Relaxed structures: MgBC

Films of MgBC with (11-20) faces were cut to different thicknesses. Each has the bulk's composition, and bare surfaces. The in-plane lattice was held at the bulk's, and all atoms relaxed.

The (11-20) surface of MgBC (P-6m2), 8.5 Å film, relaxed in PBEsol (VASP):
18
Lattice="3.7029 0 0 0 4.9302 0 0 0 20.1161" pbc="T T F"
Mg 0 2.611 5.925
B 1.851 0.755 6.584
C 1.851 4.152 6.616
Mg 0 0.011 7.7
C 1.851 1.636 7.944
B 1.851 3.263 7.932
B 1.851 0.784 9.345
Mg 0 2.435 9.307
C 1.851 4.074 9.365
C 1.851 1.609 10.751
B 1.851 3.249 10.771
Mg 0 4.9 10.809
B 1.851 0.798 12.184
C 1.851 4.101 12.172
Mg 0 2.476 12.416
C 1.851 1.687 13.501
B 1.851 3.22 13.532
Mg 0 0.146 14.191

The (11-20) surface of MgBC (P-6m2), 10.0 Å film, relaxed in PBEsol (VASP):
21
Lattice="3.7029 0 0 0 4.9302 0 0 0 21.5393" pbc="T T F"
Mg 0 2.608 5.905
B 1.851 0.769 6.575
C 1.851 4.16 6.61
Mg 0 0.023 7.672
C 1.851 1.646 7.944
B 1.851 3.272 7.926
B 1.851 0.788 9.35
Mg 0 2.437 9.271
C 1.851 4.075 9.364
C 1.851 1.607 10.77
B 1.851 3.248 10.77
Mg 0 4.891 10.77
B 1.851 0.788 12.189
C 1.851 4.075 12.175
Mg 0 2.437 12.268
C 1.851 1.646 13.596
B 1.851 3.272 13.613
Mg 0 0.023 13.867
C 1.851 4.16 14.929
B 1.851 0.769 14.964
Mg 0 2.608 15.634
